Relaxed structures: Ta2O5

A uniaxial stress strained Ta2O5 along [001]. Positive strain is tensile. The atoms and the rest of the lattice relaxed, so that the only stress is the imposed one.

Ta2O5 (Pmmn), -0.5% uniaxial strain along [001], relaxed in PBE (VASP):
{"group": "Pmmn", "origin": 2, "cell": {"a": 3.872, "b": 13.143, "c": 3.886}, "sites": [["O", "2a", 0.25, 0.25, 0.9968], ["O", "4e", 0.25, 0.1014, 0.4952], ["O", "4e", 0.25, 0.565, 0.0014], ["Ta", "4e", 0.25, 0.1043, 0.9851]]}

Ta2O5 (Pmmn), -1% uniaxial strain along [001], relaxed in PBE (VASP):
{"group": "Cmmm", "cell": {"a": 3.874, "b": 13.15, "c": 3.866}, "sites": [["O", "2a", 0, 0, 0], ["O", "4i", 0, 0.3151, 0], ["O", "4j", 0, 0.1491, 0.5], ["Ta", "4i", 0, 0.1457, 0]]}

Ta2O5 (Pmmn), -1.5% uniaxial strain along [001], relaxed in PBE (VASP):
{"group": "Cmmm", "cell": {"a": 3.877, "b": 13.151, "c": 3.847}, "sites": [["O", "2a", 0, 0, 0], ["O", "4i", 0, 0.3153, 0], ["O", "4j", 0, 0.1498, 0.5], ["Ta", "4i", 0, 0.1457, 0]]}

Ta2O5 (Pmmn), -1.5% uniaxial strain along [001], other dimensions held, relaxed in PBE (VASP):
{"group": "Cmmm", "cell": {"a": 3.87, "b": 13.126, "c": 3.847}, "sites": [["O", "2a", 0, 0, 0], ["O", "4i", 0, 0.3153, 0], ["O", "4j", 0, 0.1498, 0.5], ["Ta", "4i", 0, 0.1458, 0]]}
